Relaxed structures: SiO2

One point defect at a time was put into SiO2: O vacancy; Si vacancy. The perfect cell has 24 atoms. Its lattice was held, and the atoms relaxed.

SiO2 (P41212), relaxed in PBE (GPAW):
{"group": "P4_12_12", "cell": {"a": 5.074, "c": 7.073}, "sites": [["O", "8b", 0.1025, 0.2395, 0.821], ["Si", "4a", 0.202, 0.798, 0.25]]}

A neutral O vacancy in SiO2 (P41212), 24-atom cell, relaxed in PBE (GPAW):
23
Lattice="-5.074 5.074 0 -5.074 -5.074 0 5.074 0 7.0733" pbc="T T T"
Si -3.723 -3.69 0.079
O -3.919 -2.117 0.495
O -4.172 3.012 0.627
O -3.889 0.458 1.173
O -4.182 -4.594 1.375
Si -3.824 -1.069 1.749
Si -4.152 4.002 1.949
O -2.36 -1.26 2.436
O -2.68 3.808 2.64
O -5.053 -1.298 2.813
Si -1.029 -1.465 3.368
Si -1.399 3.601 3.618
O -1.107 -3.01 3.947
O -1.556 2.09 4.22
O -1.187 -0.496 4.691
O -1.519 4.669 4.854
Si -1.134 -3.951 5.292
Si -1.167 0.993 5.363
O 0.378 1.256 5.814
O -4.684 1.089 5.872
O 2.897 1.631 6.463
O -2.18 1.066 6.663
Si 1.366 1.575 7.068

A neutral Si vacancy in SiO2 (P41212), 24-atom cell, spin-polarized, relaxed in PBE (GPAW):
{"group": "C2", "cell": {"a": 15.863, "b": 7.176, "c": 7.176, "beta": 116.9}, "sites": [["O", "4c", 0.0046, 0.3072, 0.3399], ["O", "4c", 0.0446, 0.848, 0.8797], ["O", "4c", 0.0695, 0.5781, 0.6343], ["O", "4c", 0.0862, 0.1073, 0.1707], ["O", "4c", 0.1596, 0.4498, 0.2918], ["O", "4c", 0.1753, 0.8761, 0.7321], ["O", "4c", 0.1946, 0.1932, 0.5733], ["O", "4c", 0.2013, 0.6306, 0.0246], ["Si", "2a", 0, 0.9791, 0], ["Si", "4c", 0.1123, 0.2705, 0.3518], ["Si", "4c", 0.1203, 0.7383, 0.8231], ["Si", "4c", 0.2474, 0.5331, 0.2546]]}
